Relaxed structures: Si4C3Ge

In Si4C3Ge, every Si atom was replaced by Sn or Pb. Each began in the structure of Si4C3Ge, and the atoms and the lattice relaxed within its symmetry.

Sn4C3Ge (P3m1), relaxed in rev-vdW-DF2 (VASP):
{"group": "P3m1", "cell": {"a": 3.702, "c": 12.806}, "sites": [["C", "1b", "1/3", "2/3", 0.4372], ["C", "1c", "2/3", "1/3", 0.2103], ["C", "1c", "2/3", "1/3", 0.6645], ["Ge", "1b", "1/3", "2/3", 0.9279], ["Sn", "1b", "1/3", "2/3", 0.2642], ["Sn", "1b", "1/3", "2/3", 0.7176], ["Sn", "1c", "2/3", "1/3", 0.0375], ["Sn", "1c", "2/3", "1/3", 0.4908]]}

Pb4C3Ge (P3m1), unstable to distortion according to a learned potential, relaxed in rev-vdW-DF2 (VASP):
{"group": "P3m1", "cell": {"a": 3.885, "c": 13.419}, "sites": [["C", "1b", "1/3", "2/3", 0.4381], ["C", "1c", "2/3", "1/3", 0.2103], ["C", "1c", "2/3", "1/3", 0.6644], ["Ge", "1b", "1/3", "2/3", 0.928], ["Pb", "1b", "1/3", "2/3", 0.2646], ["Pb", "1b", "1/3", "2/3", 0.7166], ["Pb", "1c", "2/3", "1/3", 0.0383], ["Pb", "1c", "2/3", "1/3", 0.4897]]}
